Computed properties of Li6P2Te3Se5 (P1)

This crystal was derived from Cu3PSe4 (Pmn21) by replacing Cu by Li, then replacing 37.5% of the Se by Te in an ordered pattern.

Method
We optimised the atoms and lattice with plane-wave PBEsol in our DFT code. We then ran the hybrid HSE06 (VASP) on the result. For comparison we relaxed it with the machine-learned potential PET-OMat-S.

Computing times, on virtual CPUs of a shared AMD EPYC server
Method | k-points | One run
PBEsol (our DFT code) | 3×4×4 | 1.7 min on 1 CPU
r2SCAN (our DFT code) | 3×4×4 | 1.7 min on 1 CPU
HSE06 (VASP) | 2×2×2 | not given
DD-r2SCANH (VASP) | 2×2×2 | not given
PET-OMat-S | n/a | under 1 s on 1 CPU
One run is the wall time to compute the 16-atom cell from scratch, at fixed geometry with those k-points, plus any analysis of its bands, orbitals and charges, which differs between methods. One run of DD-r2SCANH (VASP) leaves out the run for its permittivity.

Spin-orbit coupling is left out of the properties listed below, though the crystal holds Te. The formation energy's elemental references include orthorhombic P.

Structure
The crystal is triclinic (P1). Its primitive cell in extended XYZ format, in Å:
16
Lattice="-0.1577 8.4821 0.1307 0.1308 0.1116 7.0266 6.6114 -0.1255 0.1204" pbc="T T T"
P 3.276 8.225 1.517
P 0.122 4.326 5.817
Li 6.583 0.082 6.221
Li 3.155 4.028 1.21
Li 3.668 2.526 5.015
Li 6.406 2.153 2.321
Li 3.14 6.473 4.801
Li 0.076 6.286 1.963
Te 2.815 0.232 6.088
Te 2.4 1.541 2.744
Te 5.91 6.165 4.73
Se 5.749 4.122 0.968
Se 5.499 8.37 1.776
Se 2.344 4.437 5.92
Se 6.141 2.337 4.891
Se 2.567 6.308 2.37

Stability
At 0 K, PBEsol finds no imaginary vibration at the zone centre.

Properties
Method | Band gap (eV) | Formation energy (eV/atom) | Volume per atom (Å³) | Bulk modulus (GPa)
PBEsol | 1.30 | −0.633 | 24.60 | 22
HSE06 | 2.17 | n/a | n/a | n/a
PET-OMat-S | n/a | −0.670 | 26.04 | 23

In PBEsol the gap is indirect; the valence edge is mainly Te p and Se p; the conduction edge is mainly Se p, Te p and P s. Local-orbital BLYP in the program SIESTA disagrees on the volume per atom, giving 27.91 Å³.